Trigonal NbV2MoS6 from first principles

NbV2MoS6 was built from NbV2MoO6 (R3; itself made from V3MoO6 by substitution) by replacing O by S.

Method
Structure relaxed by PBEsol in the program VASP.

Computing times, on virtual CPUs of a shared server
Method | k-points | One run
PBEsol (VASP) | 7×7×7 | 98 s on 6 CPUs
One run is the wall time to compute the 10-atom cell from scratch, at fixed geometry with those k-points, plus any analysis of its bands, orbitals and charges, which differs between methods.

The density of states is a broadened average over interpolated bands, and can be 20% or more from the value at the Fermi level itself. The formation energy's elemental references include the S8 molecule.

Properties
Method | Formation energy (eV/atom) | Volume per atom (Å³) | Density of states at E_F (states/eV per atom)
PBEsol | −0.939 | 16.00 | 0.69

It has no band gap in PBEsol.

Structure
The crystal is trigonal, R3 (No. 146, hexagonal axes), with a = 5.634 Å, c = 17.465 Å. Its sites are S 9b (0.3219, 0.3223, 0.0840), 9b (0.0117, 0.3515, 0.2487); V 3a (0, 0, 0.1680), 3a (0, 0, 0.6673); Nb 3a (0, 0, 0.3334); Mo 3a (0, 0, 0.8335).